Relaxed structures: LiYSe2

In LiYSe2, every Li atom was replaced by Na or Tl. Each began in the structure of LiYSe2, and the atoms and the lattice relaxed within its symmetry.

LiYSe2 (R-3m), relaxed in optB88-vdW (CP2K):
{"group": "R-3m", "cell": {"a": 4.062, "c": 19.503}, "sites": [["Li", "3b", 0, 0, 0.5], ["Se", "6c", 0, 0, 0.2487], ["Y", "3a", 0, 0, 0]]}

TlYSe2 (R-3m), relaxed in optB88-vdW (CP2K):
{"group": "R-3m", "cell": {"a": 4.173, "c": 23.335}, "sites": [["Se", "6c", 0, 0, 0.2651], ["Tl", "3b", 0, 0, 0.5], ["Y", "3a", 0, 0, 0]]}
